Relaxed structures: WSTe

In WSTe, every W atom was replaced by Nb, Mo or Re. Each began in the structure of WSTe, and the atoms and the lattice relaxed within its symmetry.

NbSTe (P63mc), relaxed in PBE+D3(BJ) (VASP):
{"group": "P6_3mc", "cell": {"a": 3.462, "c": 12.811}, "sites": [["Nb", "2b", "1/3", "2/3", 0.2362], ["S", "2b", "1/3", "2/3", 0.6243], ["Te", "2b", "1/3", "2/3", 0.8895]]}

ReSTe (P63mc), held on the lattice of WSTe, relaxed in PBE+D3(BJ) (VASP):
{"group": "P6_3mc", "cell": {"a": 3.319, "c": 12.836}, "sites": [["Re", "2b", "1/3", "2/3", 0.2342], ["S", "2b", "1/3", "2/3", 0.6257], ["Te", "2b", "1/3", "2/3", 0.8901]]}
